Relaxed structures: ScGa2AlN4

Hydrostatic pressure was applied to ScGa2AlN4. The atoms and the lattice relaxed at each pressure.

ScGa2AlN4 (Pm), at 2 GPa, relaxed in r2SCAN (VASP):
{"group": "Pm", "cell": {"a": 5.188, "b": 3.233, "c": 5.617, "beta": 90.42}, "sites": [["Al", "1a", 0.4967, 0, 0.3377], ["Ga", "1a", 0.0002, 0, 0.664], ["Ga", "1b", 0.4996, 0.5, 0.8289], ["N", "1a", 0.1374, 0, 0.3489], ["N", "1a", 0.6216, 0, 0.66], ["N", "1b", 0.1242, 0.5, 0.8178], ["N", "1b", 0.5947, 0.5, 0.1745], ["Sc", "1b", 0.0056, 0.5, 0.1681]]}

ScGa2AlN4 (Pm), at 2 GPa, relaxed in PBEsol (VASP):
{"group": "Pm", "cell": {"a": 5.17, "b": 3.226, "c": 5.609, "beta": 90.46}, "sites": [["Al", "1a", 0.4973, 0, 0.3375], ["Ga", "1a", 0.0005, 0, 0.6645], ["Ga", "1b", 0.5, 0.5, 0.8288], ["N", "1a", 0.1352, 0, 0.3485], ["N", "1a", 0.6217, 0, 0.6611], ["N", "1b", 0.1243, 0.5, 0.8184], ["N", "1b", 0.5959, 0.5, 0.1735], ["Sc", "1b", 0.0053, 0.5, 0.1677]]}

ScGa2AlN4 (Pm), at 4 GPa, relaxed in r2SCAN (VASP):
{"group": "Pm", "cell": {"a": 5.169, "b": 3.223, "c": 5.599, "beta": 90.44}, "sites": [["Al", "1a", 0.4969, 0, 0.3377], ["Ga", "1a", 0.0002, 0, 0.6642], ["Ga", "1b", 0.4997, 0.5, 0.8289], ["N", "1a", 0.1374, 0, 0.349], ["N", "1a", 0.6215, 0, 0.6601], ["N", "1b", 0.1242, 0.5, 0.8177], ["N", "1b", 0.5945, 0.5, 0.1745], ["Sc", "1b", 0.0056, 0.5, 0.168]]}

ScGa2AlN4 (Pm), at 4 GPa, relaxed in PBEsol (VASP):
{"group": "Pm", "cell": {"a": 5.15, "b": 3.215, "c": 5.59, "beta": 90.48}, "sites": [["Al", "1a", 0.4976, 0, 0.3375], ["Ga", "1a", 0.0003, 0, 0.6646], ["Ga", "1b", 0.5001, 0.5, 0.8289], ["N", "1a", 0.1352, 0, 0.3486], ["N", "1a", 0.6215, 0, 0.6612], ["N", "1b", 0.1242, 0.5, 0.8182], ["N", "1b", 0.5957, 0.5, 0.1734], ["Sc", "1b", 0.0053, 0.5, 0.1675]]}

ScGa2AlN4 (Pm), at 6 GPa, relaxed in r2SCAN (VASP):
{"group": "Pm", "cell": {"a": 5.15, "b": 3.212, "c": 5.581, "beta": 90.45}, "sites": [["Al", "1a", 0.4972, 0, 0.3377], ["Ga", "1a", 0.0001, 0, 0.6643], ["Ga", "1b", 0.4999, 0.5, 0.8289], ["N", "1a", 0.1373, 0, 0.3491], ["N", "1a", 0.6214, 0, 0.6602], ["N", "1b", 0.1242, 0.5, 0.8176], ["N", "1b", 0.5943, 0.5, 0.1744], ["Sc", "1b", 0.0056, 0.5, 0.1678]]}

ScGa2AlN4 (Pm), at 6 GPa, relaxed in PBEsol (VASP):
{"group": "Pm", "cell": {"a": 5.131, "b": 3.205, "c": 5.572, "beta": 90.51}, "sites": [["Al", "1a", 0.4978, 0, 0.3375], ["Ga", "1a", 0.0002, 0, 0.6646], ["Ga", "1b", 0.5003, 0.5, 0.8289], ["N", "1a", 0.1352, 0, 0.3487], ["N", "1a", 0.6214, 0, 0.6613], ["N", "1b", 0.1242, 0.5, 0.8181], ["N", "1b", 0.5955, 0.5, 0.1734], ["Sc", "1b", 0.0054, 0.5, 0.1673]]}
